Relaxed structures: TaNbN2

In TaNbN2, every Nb atom was replaced by Cr or Zr. Each began in the structure of TaNbN2, and the atoms and the lattice relaxed within its symmetry.

TaNbN2 (P3m1), unstable to distortion according to a learned potential, relaxed in PBE (VASP):
{"group": "P3m1", "cell": {"a": 3.17, "c": 6.062}, "sites": [["N", "1a", 0, 0, 0.8583], ["N", "1c", "2/3", "1/3", 0.3537], ["Nb", "1a", 0, 0, 0.5295], ["Ta", "1c", "2/3", "1/3", 0.0285]]}

TaZrN2 (P3m1), held on the lattice of TaNbN2, relaxed in PBE (VASP):
{"group": "P3m1", "cell": {"a": 3.17, "c": 6.062}, "sites": [["N", "1a", 0, 0, 0.8677], ["N", "1c", "2/3", "1/3", 0.3489], ["Ta", "1c", "2/3", "1/3", 0.0264], ["Zr", "1a", 0, 0, 0.5271]]}
